Relaxed structures: Hf3Te2

In Hf3Te2, one Hf atom in 15 (10-fold site) was replaced by Mn, Cd or In. All runs used one cell of 25 atoms, in which the atoms and the lattice relaxed.

Hf3Te2 (I4/mmm), relaxed in r2SCAN+rVV10 (VASP):
{"group": "I4/mmm", "cell": {"a": 3.682, "c": 18.288}, "sites": [["Hf", "2a", 0, 0, 0], ["Hf", "4e", 0, 0, 0.4066], ["Te", "4e", 0, 0, 0.1654]]}

Hf3Te2 (I4/mmm), relaxed in rev-vdW-DF2 (VASP):
{"group": "I4/mmm", "cell": {"a": 3.685, "c": 18.021}, "sites": [["Hf", "2a", 0, 0, 0], ["Hf", "4e", 0, 0, 0.4059], ["Te", "4e", 0, 0, 0.1682]]}

Mn substituting for Hf (10-fold site) in Hf3Te2 (I4/mmm), 1 in 15, spin-polarized, relaxed in rev-vdW-DF2 (VASP):
{"group": "I4/m", "cell": {"a": 8.183, "c": 18.018}, "sites": [["Hf", "4e", 0, 0, 0.4029], ["Hf", "8h", 0.0869, 0.7059, 0.5], ["Hf", "16i", 0.0981, 0.7103, 0.0891], ["Mn", "2a", 0, 0, 0], ["Te", "4e", 0, 0, 0.1708], ["Te", "16i", 0.0978, 0.6962, 0.3329]]}

Cd substituting for Hf (10-fold site) in Hf3Te2 (I4/mmm), 1 in 15, relaxed in r2SCAN+rVV10 (VASP):
{"group": "I4/m", "cell": {"a": 8.226, "c": 18.237}, "sites": [["Cd", "2a", 0, 0, 0], ["Hf", "4e", 0, 0, 0.4048], ["Hf", "8h", 0.0889, 0.7047, 0.5], ["Hf", "16i", 0.1003, 0.702, 0.0917], ["Te", "4e", 0, 0, 0.1694], ["Te", "16i", 0.1006, 0.6982, 0.3344]]}

Cd substituting for Hf (10-fold site) in Hf3Te2 (I4/mmm), 1 in 15, relaxed in rev-vdW-DF2 (VASP):
{"group": "I4/m", "cell": {"a": 8.229, "c": 17.981}, "sites": [["Cd", "2a", 0, 0, 0], ["Hf", "4e", 0, 0, 0.4036], ["Hf", "8h", 0.0891, 0.7056, 0.5], ["Hf", "16i", 0.1001, 0.7018, 0.0924], ["Te", "4e", 0, 0, 0.1725], ["Te", "16i", 0.1007, 0.6981, 0.3315]]}

In substituting for Hf (10-fold site) in Hf3Te2 (I4/mmm), 1 in 15, relaxed in r2SCAN+rVV10 (VASP):
{"group": "I4/m", "cell": {"a": 8.199, "c": 18.269}, "sites": [["Hf", "4e", 0, 0, 0.4075], ["Hf", "8h", 0.0903, 0.6943, 0.5], ["Hf", "16i", 0.1013, 0.7018, 0.0948], ["In", "2a", 0, 0, 0], ["Te", "4e", 0, 0, 0.1722], ["Te", "16i", 0.0993, 0.699, 0.3338]]}

In substituting for Hf (10-fold site) in Hf3Te2 (I4/mmm), 1 in 15, relaxed in rev-vdW-DF2 (VASP):
{"group": "I4/m", "cell": {"a": 8.206, "c": 18.018}, "sites": [["Hf", "4e", 0, 0, 0.4067], ["Hf", "8h", 0.0902, 0.696, 0.5], ["Hf", "16i", 0.1012, 0.7017, 0.0953], ["In", "2a", 0, 0, 0], ["Te", "4e", 0, 0, 0.1751], ["Te", "16i", 0.0993, 0.699, 0.3311]]}
